Hexagonal Ti2ZrRuN4 from first principles

This crystal was modelled from Ti2MoRuN4 (P-6m2; itself made from MoN by substitution) by replacing Mo by Zr.

Our DFT code relaxed the cell in r2SCAN, with our DFT code's soft PAW datasets, plane waves to 500 eV, Gaussian smearing of 0.1 eV. A copy was also relaxed with the hybrid HSE06 (our DFT code) and PBEsol (our DFT code).

Computing times, on virtual CPUs of a shared AMD EPYC server
Method | k-points | One run
r2SCAN (our DFT code) | 14×14×3 | 37 s on 1 CPU
r2SCAN (VASP) | 14×14×3 | not given
PBEsol (our DFT code) | 14×14×3 | 25 s on 1 CPU
LAK (VASP) | 14×14×3 | not given
r2SCAN-L (VASP) | 14×14×3 | not given
HISS (our DFT code) | 11×11×3 | 42 s on 4 CPUs
HSE06 (our DFT code) | 11×11×3 | 40 s on 4 CPUs
RPA@r2SCAN (VASP) | n/a | not given
One run is the wall time to compute the 8-atom cell from scratch, at fixed geometry with those k-points, plus any analysis of its bands, orbitals and charges, which differs between methods. The RPA's time for a cell covers about twenty starts of its program, on the primitive cell and several k-meshes, which count as one run.

A machine-learned potential finds that this structure, once disturbed, distorts and gains at least 178 meV per atom. HSE06 tends to make a metal's bands too wide and its moments too large, so a GGA is often nearer to measurement. The density of states is a broadened average over interpolated bands, and can be 20% or more from the value at the Fermi level itself.

data_Ti2ZrRuN4
_symmetry_space_group_name_H-M 'P-6m2'
_symmetry_Int_Tables_number 187
_cell_length_a 2.983
_cell_length_b 2.983
_cell_length_c 10.891
_cell_angle_alpha 90
_cell_angle_beta 90
_cell_angle_gamma 120
loop_
_atom_site_label
_atom_site_fract_x
_atom_site_fract_y
_atom_site_fract_z
N1 0.3333 0.6667 0.1366
N2 0.6667 0.3333 0.3615
Ti1 0 0 0.2579
Zr1 0 0 0
Ru1 0 0 0.5

At 0 K, PBEsol finds it unstable, with imaginary vibration at the zone centre (down to 215i cm⁻¹). The RPA's numerical error is about 5 meV per atom in a crystal with a clear gap and 15 in one without, or at times three times that, so it doesn't resolve smaller differences. In RPA@r2SCAN (VASP), at the r2SCAN geometry, this crystal's formation energy from the elements is −0.852 eV/atom.

Property | r2SCAN | HSE06 | PBEsol
Formation energy (eV/atom) | −0.989 | −0.842 | −0.991
Volume per atom (Å³) | 10.49 | 10.33 | 10.22
Density of states at E_F (states/eV per atom) | 0.72 | 0.58 | 0.67
Highest phonon at Γ (cm⁻¹) | n/a | n/a | 572

It has no band gap in r2SCAN, and the states at the Fermi level are mainly Ru d and Ti d. It has none in HISS or HSE06 either. The hybrid HISS in our DFT code disagrees on the density of states at E_F, giving 0.28 states/eV per atom.